Relaxed structures: Al8P6AsSb

In Al8P6AsSb, one As atom in 4 was replaced by Ge or Se. All runs used one cell of 64 atoms, in which the atoms and the lattice relaxed.

Al8P6AsSb (Amm2), relaxed in r2SCAN (our DFT code):
{"group": "Amm2", "cell": {"a": 7.903, "b": 7.907, "c": 11.171}, "sites": [["Al", "4c", 0.236, 0, 0.5099], ["Al", "4c", 0.2492, 0, 0.9991], ["Al", "4d", 0, 0.2466, 0.7501], ["Al", "4e", 0.5, 0.2339, 0.741], ["As", "2a", 0, 0, 0.374], ["P", "2a", 0, 0, 0.8751], ["P", "2b", 0.5, 0, 0.875], ["P", "8f", 0.2457, 0.2491, 0.1252], ["Sb", "2b", 0.5, 0, 0.3749]]}

Al8P6AsSb (Amm2), relaxed in BEEF-vdW (VASP):
{"group": "Amm2", "cell": {"a": 7.952, "b": 7.958, "c": 11.244}, "sites": [["Al", "4c", 0.2361, 0, 0.5106], ["Al", "4c", 0.2492, 0, 0.9991], ["Al", "4d", 0, 0.2458, 0.7498], ["Al", "4e", 0.5, 0.2333, 0.7408], ["As", "2a", 0, 0, 0.374], ["P", "2a", 0, 0, 0.8751], ["P", "2b", 0.5, 0, 0.8749], ["P", "8f", 0.2458, 0.2491, 0.1252], ["Sb", "2b", 0.5, 0, 0.3748]]}

Al8P6AsSb (Amm2), relaxed in r2SCAN+SOC (our DFT code):
{"group": "Amm2", "cell": {"a": 7.903, "b": 7.907, "c": 11.171}, "sites": [["Al", "4c", 0.236, 0, 0.5099], ["Al", "4c", 0.2492, 0, 0.9991], ["Al", "4d", 0, 0.2466, 0.7501], ["Al", "4e", 0.5, 0.2339, 0.741], ["As", "2a", 0, 0, 0.374], ["P", "2a", 0, 0, 0.8751], ["P", "2b", 0.5, 0, 0.875], ["P", "8f", 0.2457, 0.2491, 0.1252], ["Sb", "2b", 0.5, 0, 0.3749]]}

Al8P6AsSb (Amm2), relaxed in HSE06 (VASP):
{"group": "Amm2", "cell": {"a": 7.891, "b": 7.895, "c": 11.157}, "sites": [["Al", "4c", 0.236, 0, 0.5101], ["Al", "4c", 0.2492, 0, 0.999], ["Al", "4d", 0, 0.2464, 0.7501], ["Al", "4e", 0.5, 0.2336, 0.7409], ["As", "2a", 0, 0, 0.374], ["P", "2a", 0, 0, 0.8751], ["P", "2b", 0.5, 0, 0.875], ["P", "8f", 0.2457, 0.249, 0.1252], ["Sb", "2b", 0.5, 0, 0.3749]]}

Ge substituting for As in Al8P6AsSb (Amm2), 1 in 4, relaxed in r2SCAN (our DFT code):
{"group": "Fmm2", "cell": {"a": 15.679, "b": 15.85, "c": 22.49}, "sites": [["Al", "8c", 0, 0.1231, 0.1247], ["Al", "8c", 0, 0.1241, 0.6239], ["Al", "8c", 0, 0.1267, 0.375], ["Al", "8c", 0, 0.128, 0.8754], ["Al", "8d", 0.1116, 0, 0.7416], ["Al", "8d", 0.1191, 0, 0.2445], ["Al", "8d", 0.1246, 0, 0.0002], ["Al", "8d", 0.1248, 0, 0.5003], ["Al", "16e", 0.1187, 0.2493, 0.4951], ["Al", "16e", 0.1242, 0.25, 0.7506], ["Al", "16e", 0.2491, 0.1333, 0.8795], ["Al", "16e", 0.2497, 0.1168, 0.1291], ["As", "4a", 0, 0, 0.3136], ["As", "8c", 0, 0.2496, 0.0627], ["Ge", "4a", 0, 0, 0.8174], ["P", "4a", 0, 0, 0.0626], ["P", "4a", 0, 0, 0.5624], ["P", "8b", 0.25, 0.25, 0.3126], ["P", "8c", 0, 0.2487, 0.3129], ["P", "8d", 0.2499, 0, 0.0627], ["P", "16e", 0.1228, 0.1264, 0.6867], ["P", "16e", 0.1229, 0.1254, 0.1878], ["P", "16e", 0.1232, 0.1257, 0.9385], ["P", "16e", 0.1232, 0.1241, 0.4374], ["Sb", "8b", 0.25, 0.25, 0.0634], ["Sb", "8d", 0.2452, 0, 0.8125]]}

Ge substituting for As in Al8P6AsSb (Amm2), 1 in 4, relaxed in PBEsol (our DFT code):
{"group": "Fmm2", "cell": {"a": 15.636, "b": 15.826, "c": 22.455}, "sites": [["Al", "8c", 0, 0.1229, 0.1248], ["Al", "8c", 0, 0.1241, 0.6239], ["Al", "8c", 0, 0.1267, 0.3751], ["Al", "8c", 0, 0.1286, 0.8755], ["Al", "8d", 0.1105, 0, 0.7412], ["Al", "8d", 0.1193, 0, 0.2446], ["Al", "8d", 0.1245, 0, 0.0001], ["Al", "8d", 0.1248, 0, 0.5003], ["Al", "16e", 0.1188, 0.2492, 0.4949], ["Al", "16e", 0.1243, 0.25, 0.7506], ["Al", "16e", 0.249, 0.1334, 0.8794], ["Al", "16e", 0.2496, 0.1166, 0.1292], ["As", "4a", 0, 0, 0.3137], ["As", "8c", 0, 0.2495, 0.0628], ["Ge", "4a", 0, 0, 0.818], ["P", "4a", 0, 0, 0.0626], ["P", "4a", 0, 0, 0.5625], ["P", "8b", 0.25, 0.25, 0.3126], ["P", "8c", 0, 0.2486, 0.3129], ["P", "8d", 0.2498, 0, 0.0626], ["P", "16e", 0.1228, 0.1267, 0.6866], ["P", "16e", 0.1229, 0.1256, 0.1879], ["P", "16e", 0.1231, 0.1255, 0.9386], ["P", "16e", 0.1233, 0.1238, 0.4374], ["Sb", "8b", 0.25, 0.25, 0.0635], ["Sb", "8d", 0.2443, 0, 0.8123]]}

Ge substituting for As in Al8P6AsSb (Amm2), 1 in 4, relaxed in BEEF-vdW (VASP):
{"group": "Fmm2", "cell": {"a": 15.775, "b": 15.951, "c": 22.635}, "sites": [["Al", "8c", 0, 0.1227, 0.1249], ["Al", "8c", 0, 0.1238, 0.6241], ["Al", "8c", 0, 0.127, 0.3752], ["Al", "8c", 0, 0.1284, 0.8755], ["Al", "8d", 0.1113, 0, 0.7413], ["Al", "8d", 0.1192, 0, 0.2442], ["Al", "8d", 0.1246, 0, 0.0002], ["Al", "8d", 0.1248, 0, 0.5004], ["Al", "16e", 0.1187, 0.2493, 0.4947], ["Al", "16e", 0.1242, 0.25, 0.2507], ["Al", "16e", 0.2491, 0.1336, 0.8796], ["Al", "16e", 0.2497, 0.1166, 0.1293], ["As", "4a", 0, 0, 0.3136], ["As", "8c", 0, 0.2496, 0.0627], ["Ge", "4a", 0, 0, 0.8175], ["P", "4a", 0, 0, 0.0626], ["P", "4a", 0, 0, 0.5625], ["P", "8b", 0.25, 0.25, 0.3127], ["P", "8c", 0, 0.2487, 0.3129], ["P", "8d", 0.2499, 0, 0.0627], ["P", "16e", 0.1229, 0.1264, 0.6867], ["P", "16e", 0.123, 0.1254, 0.1878], ["P", "16e", 0.1232, 0.1257, 0.9385], ["P", "16e", 0.1232, 0.1241, 0.4374], ["Sb", "8b", 0.25, 0.25, 0.0633], ["Sb", "8d", 0.2451, 0, 0.8125]]}

Ge substituting for As in Al8P6AsSb (Amm2), 1 in 4, relaxed in r2SCAN+SOC (our DFT code):
{"group": "Fmm2", "cell": {"a": 15.68, "b": 15.848, "c": 22.486}, "sites": [["Al", "8c", 0, 0.1231, 0.1248], ["Al", "8c", 0, 0.124, 0.624], ["Al", "8c", 0, 0.1267, 0.375], ["Al", "8c", 0, 0.1279, 0.8753], ["Al", "8d", 0.1118, 0, 0.7417], ["Al", "8d", 0.1191, 0, 0.2445], ["Al", "8d", 0.1246, 0, 0.0002], ["Al", "8d", 0.1248, 0, 0.5003], ["Al", "16e", 0.1186, 0.2493, 0.4951], ["Al", "16e", 0.1242, 0.25, 0.7506], ["Al", "16e", 0.2491, 0.1334, 0.8795], ["Al", "16e", 0.2497, 0.1169, 0.1291], ["As", "4a", 0, 0, 0.3136], ["As", "8c", 0, 0.2496, 0.0628], ["Ge", "4a", 0, 0, 0.8172], ["P", "4a", 0, 0, 0.0626], ["P", "4a", 0, 0, 0.5624], ["P", "8b", 0.25, 0.25, 0.3126], ["P", "8c", 0, 0.2487, 0.3129], ["P", "8d", 0.2499, 0, 0.0627], ["P", "16e", 0.1229, 0.1264, 0.6867], ["P", "16e", 0.123, 0.1254, 0.1878], ["P", "16e", 0.1231, 0.1256, 0.9385], ["P", "16e", 0.1232, 0.1241, 0.4374], ["Sb", "8b", 0.25, 0.25, 0.0633], ["Sb", "8d", 0.2453, 0, 0.8126]]}

Ge substituting for As in Al8P6AsSb (Amm2), 1 in 4, relaxed in HSE06 (VASP):
{"group": "Fmm2", "cell": {"a": 15.647, "b": 15.825, "c": 22.467}, "sites": [["Al", "8c", 0, 0.123, 0.1248], ["Al", "8c", 0, 0.1241, 0.6238], ["Al", "8c", 0, 0.1267, 0.3751], ["Al", "8c", 0, 0.1286, 0.8756], ["Al", "8d", 0.1112, 0, 0.741], ["Al", "8d", 0.1193, 0, 0.2446], ["Al", "8d", 0.1245, 0, 0.0002], ["Al", "8d", 0.1248, 0, 0.5003], ["Al", "16e", 0.1188, 0.2492, 0.495], ["Al", "16e", 0.1242, 0.25, 0.2507], ["Al", "16e", 0.249, 0.1334, 0.8795], ["Al", "16e", 0.2496, 0.1167, 0.1292], ["As", "4a", 0, 0, 0.3136], ["As", "8c", 0, 0.2495, 0.0626], ["Ge", "4a", 0, 0, 0.8179], ["P", "4a", 0, 0, 0.0627], ["P", "4a", 0, 0, 0.5624], ["P", "8b", 0.25, 0.25, 0.3126], ["P", "8c", 0, 0.2486, 0.313], ["P", "8d", 0.2499, 0, 0.0627], ["P", "16e", 0.1228, 0.1266, 0.6865], ["P", "16e", 0.1229, 0.1254, 0.1879], ["P", "16e", 0.1232, 0.1257, 0.9386], ["P", "16e", 0.1233, 0.124, 0.4374], ["Sb", "8b", 0.25, 0.25, 0.0634], ["Sb", "8d", 0.2445, 0, 0.8124]]}

Se substituting for As in Al8P6AsSb (Amm2), 1 in 4, relaxed in r2SCAN (our DFT code):
{"group": "Fmm2", "cell": {"a": 15.795, "b": 15.819, "c": 22.3}, "sites": [["Al", "8c", 0, 0.123, 0.6242], ["Al", "8c", 0, 0.1231, 0.1252], ["Al", "8c", 0, 0.1266, 0.375], ["Al", "8c", 0, 0.1316, 0.8772], ["Al", "8d", 0.1182, 0, 0.2449], ["Al", "8d", 0.1219, 0, 0.743], ["Al", "8d", 0.1244, 0, 0.0011], ["Al", "8d", 0.1246, 0, 0.5001], ["Al", "16e", 0.1177, 0.25, 0.4949], ["Al", "16e", 0.1251, 0.2495, 0.2504], ["Al", "16e", 0.2496, 0.134, 0.3796], ["Al", "16e", 0.25, 0.1167, 0.1295], ["As", "4a", 0, 0, 0.313], ["As", "8c", 0, 0.2496, 0.0631], ["P", "4a", 0, 0, 0.0628], ["P", "4a", 0, 0, 0.562], ["P", "8b", 0.25, 0.25, 0.3123], ["P", "8c", 0, 0.2499, 0.812], ["P", "8d", 0.2498, 0, 0.5624], ["P", "16e", 0.1221, 0.1258, 0.6875], ["P", "16e", 0.1228, 0.1247, 0.4373], ["P", "16e", 0.1231, 0.1239, 0.9373], ["P", "16e", 0.1231, 0.1255, 0.1875], ["Sb", "8b", 0.25, 0.25, 0.0625], ["Sb", "8d", 0.2498, 0, 0.8135], ["Se", "4a", 0, 0, 0.8129]]}

Se substituting for As in Al8P6AsSb (Amm2), 1 in 4, relaxed in PBEsol (our DFT code):
{"group": "Fmm2", "cell": {"a": 15.766, "b": 15.792, "c": 22.253}, "sites": [["Al", "8c", 0, 0.1229, 0.6241], ["Al", "8c", 0, 0.1229, 0.1253], ["Al", "8c", 0, 0.1269, 0.375], ["Al", "8c", 0, 0.1316, 0.8772], ["Al", "8d", 0.1182, 0, 0.2448], ["Al", "8d", 0.1218, 0, 0.743], ["Al", "8d", 0.1244, 0, 0.0012], ["Al", "8d", 0.1247, 0, 0.5001], ["Al", "16e", 0.1176, 0.2499, 0.9947], ["Al", "16e", 0.1251, 0.2495, 0.2504], ["Al", "16e", 0.2495, 0.1342, 0.3797], ["Al", "16e", 0.2499, 0.1165, 0.6296], ["As", "4a", 0, 0, 0.3131], ["As", "8c", 0, 0.2495, 0.0633], ["P", "4a", 0, 0, 0.0628], ["P", "4a", 0, 0, 0.5619], ["P", "8b", 0.25, 0.25, 0.3122], ["P", "8c", 0, 0.2499, 0.8118], ["P", "8d", 0.2497, 0, 0.5623], ["P", "16e", 0.1219, 0.1261, 0.6875], ["P", "16e", 0.1227, 0.1245, 0.4374], ["P", "16e", 0.1231, 0.1256, 0.1875], ["P", "16e", 0.1232, 0.1236, 0.9373], ["Sb", "8b", 0.25, 0.25, 0.0625], ["Sb", "8d", 0.2499, 0, 0.8136], ["Se", "4a", 0, 0, 0.813]]}

Se substituting for As in Al8P6AsSb (Amm2), 1 in 4, relaxed in BEEF-vdW (VASP):
{"group": "Fmm2", "cell": {"a": 15.89, "b": 15.922, "c": 22.445}, "sites": [["Al", "8c", 0, 0.1226, 0.6243], ["Al", "8c", 0, 0.1227, 0.1254], ["Al", "8c", 0, 0.127, 0.3752], ["Al", "8c", 0, 0.132, 0.8774], ["Al", "8d", 0.1183, 0, 0.2446], ["Al", "8d", 0.1219, 0, 0.7427], ["Al", "8d", 0.1243, 0, 0.0011], ["Al", "8d", 0.1246, 0, 0.5002], ["Al", "16e", 0.1177, 0.25, 0.4946], ["Al", "16e", 0.1251, 0.2496, 0.2504], ["Al", "16e", 0.2496, 0.1343, 0.3798], ["Al", "16e", 0.25, 0.1163, 0.1296], ["As", "4a", 0, 0, 0.313], ["As", "8c", 0, 0.2496, 0.0632], ["P", "4a", 0, 0, 0.0628], ["P", "4a", 0, 0, 0.562], ["P", "8b", 0.25, 0.25, 0.3123], ["P", "8c", 0, 0.2499, 0.812], ["P", "8d", 0.2498, 0, 0.5624], ["P", "16e", 0.1221, 0.1258, 0.6875], ["P", "16e", 0.1228, 0.1247, 0.4373], ["P", "16e", 0.1231, 0.1255, 0.1875], ["P", "16e", 0.1231, 0.1239, 0.9373], ["Sb", "8b", 0.25, 0.25, 0.0625], ["Sb", "8d", 0.2499, 0, 0.8136], ["Se", "4a", 0, 0, 0.813]]}

Se substituting for As in Al8P6AsSb (Amm2), 1 in 4, relaxed in r2SCAN+SOC (our DFT code):
{"group": "Fmm2", "cell": {"a": 15.794, "b": 15.818, "c": 22.299}, "sites": [["Al", "8c", 0, 0.123, 0.6241], ["Al", "8c", 0, 0.1231, 0.1252], ["Al", "8c", 0, 0.1266, 0.375], ["Al", "8c", 0, 0.1316, 0.8773], ["Al", "8d", 0.1182, 0, 0.2449], ["Al", "8d", 0.1219, 0, 0.7429], ["Al", "8d", 0.1244, 0, 0.0011], ["Al", "8d", 0.1246, 0, 0.5002], ["Al", "16e", 0.1177, 0.25, 0.495], ["Al", "16e", 0.1251, 0.2495, 0.2504], ["Al", "16e", 0.2496, 0.1339, 0.3796], ["Al", "16e", 0.25, 0.1166, 0.1295], ["As", "4a", 0, 0, 0.313], ["As", "8c", 0, 0.2496, 0.0631], ["P", "4a", 0, 0, 0.0628], ["P", "4a", 0, 0, 0.562], ["P", "8b", 0.25, 0.25, 0.3123], ["P", "8c", 0, 0.2499, 0.812], ["P", "8d", 0.2498, 0, 0.5624], ["P", "16e", 0.1221, 0.1258, 0.6874], ["P", "16e", 0.1228, 0.1247, 0.4374], ["P", "16e", 0.1231, 0.1255, 0.1875], ["P", "16e", 0.1231, 0.1239, 0.9373], ["Sb", "8b", 0.25, 0.25, 0.0625], ["Sb", "8d", 0.2498, 0, 0.8134], ["Se", "4a", 0, 0, 0.8129]]}

Se substituting for As in Al8P6AsSb (Amm2), 1 in 4, relaxed in HSE06 (VASP):
{"group": "Fmm2", "cell": {"a": 15.768, "b": 15.794, "c": 22.267}, "sites": [["Al", "8c", 0, 0.1229, 0.6242], ["Al", "8c", 0, 0.123, 0.1253], ["Al", "8c", 0, 0.1268, 0.375], ["Al", "8c", 0, 0.1317, 0.8772], ["Al", "8d", 0.1182, 0, 0.2448], ["Al", "8d", 0.1218, 0, 0.7429], ["Al", "8d", 0.1244, 0, 0.0011], ["Al", "8d", 0.1247, 0, 0.5002], ["Al", "16e", 0.1177, 0.25, 0.9948], ["Al", "16e", 0.1251, 0.2495, 0.2504], ["Al", "16e", 0.2495, 0.1341, 0.3797], ["Al", "16e", 0.25, 0.1165, 0.6296], ["As", "4a", 0, 0, 0.313], ["As", "8c", 0, 0.2496, 0.0631], ["P", "4a", 0, 0, 0.0628], ["P", "4a", 0, 0, 0.562], ["P", "8b", 0.25, 0.25, 0.3123], ["P", "8c", 0, 0.2499, 0.8119], ["P", "8d", 0.2498, 0, 0.5624], ["P", "16e", 0.122, 0.1259, 0.6875], ["P", "16e", 0.1228, 0.1246, 0.4373], ["P", "16e", 0.1231, 0.1255, 0.1875], ["P", "16e", 0.1231, 0.1238, 0.9373], ["Sb", "8b", 0.25, 0.25, 0.0625], ["Sb", "8d", 0.2498, 0, 0.8135], ["Se", "4a", 0, 0, 0.8129]]}
